Relaxed structures: Ba2ZrTiO6

A uniaxial stress strained Ba2ZrTiO6 along [110]. Positive strain is tensile. The atoms and the rest of the lattice relaxed, so that the only stress is the imposed one.

Ba2ZrTiO6 (Fm-3m), -0.5% uniaxial strain along [110], relaxed in LDA (Quantum ESPRESSO):
{"group": "Immm", "cell": {"a": 5.692, "b": 5.729, "c": 8.099}, "sites": [["Ba", "4j", 0, 0.5, 0.2502], ["O", "4i", 0, 0, 0.2427], ["O", "8n", 0.2427, 0.2424, 0], ["Ti", "2a", 0, 0, 0], ["Zr", "2c", 0, 0, 0.5]]}

Ba2ZrTiO6 (Fm-3m), -1% uniaxial strain along [110], relaxed in LDA (Quantum ESPRESSO):
{"group": "Immm", "cell": {"a": 5.663, "b": 5.738, "c": 8.108}, "sites": [["Ba", "4j", 0, 0.5, 0.2505], ["O", "4i", 0, 0, 0.2427], ["O", "8n", 0.2428, 0.2422, 0], ["Ti", "2a", 0, 0, 0], ["Zr", "2c", 0, 0, 0.5]]}

Ba2ZrTiO6 (Fm-3m), -1.5% uniaxial strain along [110], relaxed in LDA (Quantum ESPRESSO):
{"group": "Immm", "cell": {"a": 5.635, "b": 5.747, "c": 8.117}, "sites": [["Ba", "4j", 0, 0.5, 0.2507], ["O", "4i", 0, 0, 0.2428], ["O", "8n", 0.2429, 0.242, 0], ["Ti", "2a", 0, 0, 0], ["Zr", "2c", 0, 0, 0.5]]}

Ba2ZrTiO6 (Fm-3m), -1.5% uniaxial strain along [110], other dimensions held, relaxed in LDA (Quantum ESPRESSO):
{"group": "Immm", "cell": {"a": 5.635, "b": 5.721, "c": 8.09}, "sites": [["Ba", "4j", 0, 0.5, 0.2505], ["O", "4i", 0, 0, 0.2428], ["O", "8n", 0.2428, 0.2421, 0], ["Ti", "2a", 0, 0, 0], ["Zr", "2c", 0, 0, 0.5]]}
